Relaxed structures: RbKCaH4

One point defect at a time was put into RbKCaH4: H vacancy (site 3 of 3); K vacancy; Ca vacancy. The perfect cell has 35 atoms. Its lattice was held, and the atoms relaxed.

A neutral H vacancy (site 3 of 3) in RbKCaH4 (I4mm), 35-atom cell, spin-polarized, relaxed in r2SCAN (VASP):
34
Lattice="-8.8867 -4.4434 0 4.4434 -8.8867 0 2.2217 6.665 7.2358" pbc="T T T"
Rb -0.006 -8.875 0.006
Rb 0 -4.443 0.03
Rb 0.006 -0.011 0.006
H -2.237 -8.886 2.215
Ca -2.241 -6.663 2.19
H -0.015 -6.674 2.187
Ca 2.219 -6.666 2.168
H 4.443 -6.692 2.214
H -6.65 -4.444 2.215
H -2.215 -4.441 2.213
H 2.215 -4.445 2.213
Ca -6.665 -2.222 2.174
H -4.443 -2.195 2.214
Ca -2.219 -2.22 2.168
H 0.015 -2.213 2.187
Ca 2.241 -2.223 2.19
H -2.222 0 2.209
K 4.448 -4.565 4.343
K 0 -4.443 4.274
K -4.448 -4.322 4.343
K -4.441 0.023 4.282
K -0.003 -0.024 4.282
H -2.235 -2.229 4.435
H -2.208 2.229 4.435
H -2.134 -6.665 4.457
H 2.134 -2.222 4.457
H 2.222 2.222 4.457
H 0 -4.443 7.087
H -4.418 -0.006 7.099
H -0.026 0.006 7.099
H 4.446 0.008 7.089
H -0.003 4.435 7.089
Rb -2.211 -2.275 7.205
Rb -2.233 2.275 7.205

A neutral H vacancy (site 3 of 3) in RbKCaH4 (I4mm), 35-atom cell, spin-polarized, relaxed in PBEsol (VASP):
34
Lattice="-8.8063 -4.4031 0 4.4031 -8.8063 0 2.2016 6.6047 7.15" pbc="T T T"
Rb -0.007 -8.795 0.005
Rb 0 -4.403 0.033
Rb 0.007 -0.011 0.005
Ca 2.199 -6.606 2.137
Ca -6.605 -2.202 2.144
Ca -2.199 -2.2 2.137
H -2.221 -8.805 2.189
Ca -2.221 -6.603 2.164
H -0.018 -6.618 2.153
H 4.402 -6.635 2.185
H -6.585 -4.404 2.189
H -2.191 -4.402 2.185
H 2.191 -4.404 2.185
H -4.402 -2.171 2.185
H 0.018 -2.188 2.153
Ca 2.221 -2.203 2.164
H -2.202 0 2.185
K 0 -4.403 4.23
K -4.402 0.025 4.239
K -0.002 -0.025 4.239
K 4.407 -4.54 4.299
K -4.407 -4.266 4.299
H -2.096 -6.606 4.41
H -2.223 -2.214 4.388
H 2.096 -2.2 4.41
H -2.18 2.214 4.388
H 2.202 2.202 4.41
H 0 -4.403 6.996
H -4.37 -0.006 7.013
H -0.033 0.006 7.013
H 4.407 0.01 6.998
H -0.004 4.393 6.998
Rb -2.189 -2.26 7.118
Rb -2.214 2.26 7.118

A neutral K vacancy in RbKCaH4 (I4mm), 35-atom cell, spin-polarized, relaxed in r2SCAN (VASP):
{"group": "I4", "cell": {"a": 9.936, "c": 14.472}, "sites": [["Ca", "2a", 0, 0, 0.2562], ["Ca", "8c", 0.0987, 0.7012, 0.7524], ["H", "2a", 0, 0, 0.0986], ["H", "2a", 0, 0, 0.4117], ["H", "4b", 0, 0.5, 0.2454], ["H", "8c", 0.0962, 0.2017, 0.2536], ["H", "8c", 0.1034, 0.703, 0.5909], ["H", "8c", 0.108, 0.2146, 0.7487], ["H", "8c", 0.1102, 0.6649, 0.9076], ["K", "8c", 0.1016, 0.7002, 0.3951], ["Rb", "2a", 0, 0, 0.605], ["Rb", "8c", 0.0975, 0.7022, 0.0998]]}

A neutral K vacancy in RbKCaH4 (I4mm), 35-atom cell, spin-polarized, relaxed in PBEsol (VASP):
{"group": "I4", "cell": {"a": 9.846, "c": 14.3}, "sites": [["Ca", "2a", 0, 0, 0.2559], ["Ca", "8c", 0.0986, 0.7014, 0.7527], ["H", "2a", 0, 0, 0.0985], ["H", "2a", 0, 0, 0.4123], ["H", "4b", 0, 0.5, 0.245], ["H", "8c", 0.0957, 0.2023, 0.2539], ["H", "8c", 0.104, 0.7032, 0.5911], ["H", "8c", 0.109, 0.2166, 0.7472], ["H", "8c", 0.1119, 0.6637, 0.9081], ["K", "8c", 0.1007, 0.7008, 0.3956], ["Rb", "2a", 0, 0, 0.6045], ["Rb", "8c", 0.0971, 0.7027, 0.0999]]}

A neutral Ca vacancy in RbKCaH4 (I4mm), 35-atom cell, spin-polarized, relaxed in r2SCAN (VASP):
{"group": "I4", "cell": {"a": 9.936, "c": 14.472}, "sites": [["Ca", "8c", 0.0993, 0.6996, 0.1505], ["H", "2a", 0, 0, 0.4602], ["H", "2a", 0, 0, 0.7551], ["H", "4b", 0, 0.5, 0.1483], ["H", "8c", 0.0951, 0.6926, 0.3078], ["H", "8c", 0.0984, 0.1946, 0.6709], ["H", "8c", 0.0994, 0.1983, 0.1535], ["H", "8c", 0.1098, 0.707, 0.9906], ["K", "2a", 0, 0, 0.2857], ["K", "8c", 0.1005, 0.6926, 0.796], ["Rb", "2a", 0, 0, 0.0013], ["Rb", "8c", 0.0892, 0.7256, 0.5063]]}

A neutral Ca vacancy in RbKCaH4 (I4mm), 35-atom cell, spin-polarized, relaxed in PBEsol (VASP):
{"group": "I4", "cell": {"a": 9.846, "c": 14.3}, "sites": [["Ca", "8c", 0.1004, 0.6992, 0.1503], ["H", "2a", 0, 0, 0.4611], ["H", "2a", 0, 0, 0.7486], ["H", "4b", 0, 0.5, 0.147], ["H", "8c", 0.0968, 0.6918, 0.3084], ["H", "8c", 0.0976, 0.1929, 0.6719], ["H", "8c", 0.0987, 0.1981, 0.1537], ["H", "8c", 0.1121, 0.7079, 0.9902], ["K", "2a", 0, 0, 0.2859], ["K", "8c", 0.0996, 0.6954, 0.7963], ["Rb", "2a", 0, 0, 0.002], ["Rb", "8c", 0.0893, 0.725, 0.5066]]}
